Computed properties of LaCdAl2Ge (P4/nmm)

LaCdAl2Ge was built from BaCdAl2Pb (P4/nmm; itself made from BaMg2Pb2 by substitution) by replacing Pb by Ge, then replacing Ba by La.

Method
The geometry is from PBE (GPAW, 550 eV cutoff) under symmetry constraints. Values from the machine-learned potential SevenNet-0 follow a separate relaxation.

Computing times, on virtual CPUs of a shared server
Method | k-points | One run
PBE (GPAW) | 7×7×3 | 16 min on 2 CPUs
SevenNet-0 | n/a | under 1 s on 1 CPU
One run is the wall time to compute the 10-atom cell from scratch, at fixed geometry with those k-points, plus any analysis of its bands, orbitals and charges, which differs between methods.

The density of states is a broadened average over interpolated bands, and can be 20% or more from the value at the Fermi level itself.

Structure
The crystal is tetragonal (P4/nmm). Its primitive cell in extended XYZ format, in Å:
10
Lattice="4.6716 0 0 0 4.6716 0 0 0 10.3328" pbc="T T T"
Al 0 2.336 4.036
Al 2.336 0 6.297
Al 0 0 0
Al 2.336 2.336 0
Cd 2.336 0 8.899
Cd 0 2.336 1.434
La 2.336 0 2.713
La 0 2.336 7.62
Ge 0 0 5.166
Ge 2.336 2.336 5.166

Stability
At 0 K, SevenNet-0 finds it unstable, with imaginary vibration at the zone centre (down to 43i cm⁻¹).

Properties
Property | PBE | SevenNet-0
Formation energy (eV/atom) | −0.350 | −0.371
Volume per atom (Å³) | 22.55 | 22.23
Density of states at E_F (states/eV per atom) | 0.32 | n/a

It has no band gap in PBE.